Relaxed structures: PtTe

Biaxial strain was applied to PtTe in the (0001) plane. Positive strain is tensile. The atoms and the rest of the lattice relaxed, so that the only stress is the imposed one.

PtTe (R-3m), relaxed in PBE+D3(BJ) (GPAW):
{"group": "R-3m", "cell": {"a": 3.962, "c": 19.573}, "sites": [["Pt", "6c", 0, 0, 0.3709], ["Te", "6c", 0, 0, 0.1007]]}

PtTe (R-3m), -1% biaxial strain in the (0001) plane, relaxed in PBE+D3(BJ) (GPAW):
{"group": "R-3m", "cell": {"a": 3.923, "c": 19.817}, "sites": [["Pt", "6c", 0, 0, 0.371], ["Te", "6c", 0, 0, 0.1014]]}

PtTe (R-3m), +1% biaxial strain in the (0001) plane, relaxed in PBE+D3(BJ) (GPAW):
{"group": "R-3m", "cell": {"a": 4.002, "c": 19.329}, "sites": [["Pt", "6c", 0, 0, 0.3707], ["Te", "6c", 0, 0, 0.1001]]}

PtTe (R-3m), +2% biaxial strain in the (0001) plane, relaxed in PBE+D3(BJ) (GPAW):
{"group": "R-3m", "cell": {"a": 4.042, "c": 19.106}, "sites": [["Pt", "6c", 0, 0, 0.3706], ["Te", "6c", 0, 0, 0.0996]]}

PtTe (R-3m), +2% biaxial strain in the (0001) plane, other dimensions held, relaxed in PBE+D3(BJ) (GPAW):
{"group": "R-3m", "cell": {"a": 4.042, "c": 19.569}, "sites": [["Pt", "6c", 0, 0, 0.3702], ["Te", "6c", 0, 0, 0.0982]]}
